Computed properties of Sc4InC2S (P-6m2)

The starting structure is a calculated one from the Open Quantum Materials Database.

How was it computed?
Our DFT code relaxed the cell in r2SCAN, with our DFT code's soft PAW datasets, plane waves to 500 eV, Gaussian smearing of 0.1 eV. That geometry also served for the hybrid HSE06 (our DFT code). A copy was also relaxed with PBEsol (our DFT code).

Computing times, on virtual CPUs of a shared AMD EPYC server
Method | k-points | One run
r2SCAN (our DFT code) | 13×13×3 | 63 s on 1 CPU
r2SCAN (VASP) | 13×13×3 | not given
PBEsol (our DFT code) | 13×13×3 | 38 s on 1 CPU
r2SCAN (our DFT code, second run) | 13×13×3 | 37 s on 1 CPU
HSE06 (our DFT code) | 12×12×3 | 58 s on 8 CPUs
HISS (our DFT code) | 12×12×3 | 47 s on 8 CPUs
One run is the wall time to compute the 8-atom cell from scratch, at fixed geometry with those k-points, plus any analysis of its bands, orbitals and charges, which differs between methods.

The formation energy's elemental references include diamond-cubic C and the S8 molecule. HSE06 tends to make a metal's bands too wide and its moments too large, so a GGA is often nearer to measurement. The density of states is a broadened average over interpolated bands, and can be 20% or more from the value at the Fermi level itself.

Where are the atoms?
{"space_group": "P-6m2 (No. 187)", "abc_angstrom": [3.398, 3.398, 13.634], "angles": [90, 90, 120], "sites": [["C", "2h", 0.3333, 0.6667, 0.2793], ["S", "1b", 0, 0, 0.5], ["Sc", "2i", 0.6667, 0.3333, 0.3703], ["Sc", "2g", 0, 0, 0.1911], ["In", "1e", 0.6667, 0.3333, 0]]}

What does the calculation predict?
Property | Method and value
Formation energy (eV/atom) | r2SCAN gives −1.158, PBEsol gives −1.000
Volume per atom (Å³) | r2SCAN gives 17.04, PBEsol gives 16.56
Bulk modulus (GPa) | PBEsol gives 104
Density of states at E_F (states/eV per atom) | r2SCAN gives 0.26, HSE06 gives 0.10, PBEsol gives 0.38
Shear modulus (GPa) | PBEsol gives 67
Debye temperature from elasticity (K) | PBEsol gives 506

It has no band gap in r2SCAN, and the states at the Fermi level are mainly Sc d and In p. It has none in HSE06 or HISS either.

What is known of its stability?
At 0 K, PBEsol finds no imaginary vibration at the zone centre.